Relaxed structures: ZrO2

In ZrO2, every O atom was replaced by S or Se. Each began in the structure of ZrO2, and the atoms and the lattice relaxed within its symmetry.

ZrO2 (Fm-3m), unstable to distortion according to a learned potential, relaxed in optB88-vdW (SIESTA):
{"group": "Fm-3m", "cell": {"a": 5.119}, "sites": [["O", "8c", 0.25, 0.25, 0.25], ["Zr", "4a", 0, 0, 0]]}

ZrS2 (Fm-3m), unstable to distortion according to a learned potential, relaxed in PBE (VASP):
{"group": "Fm-3m", "cell": {"a": 6.262}, "sites": [["S", "8c", 0.25, 0.25, 0.25], ["Zr", "4a", 0, 0, 0]]}

ZrS2 (Fm-3m), unstable to distortion according to a learned potential, relaxed in optB88-vdW (SIESTA):
{"group": "Fm-3m", "cell": {"a": 6.271}, "sites": [["S", "8c", 0.25, 0.25, 0.25], ["Zr", "4a", 0, 0, 0]]}

ZrSe2 (Fm-3m), unstable to distortion according to a learned potential, relaxed in PBE (VASP):
{"group": "Fm-3m", "cell": {"a": 6.6}, "sites": [["Se", "8c", 0.25, 0.25, 0.25], ["Zr", "4a", 0, 0, 0]]}
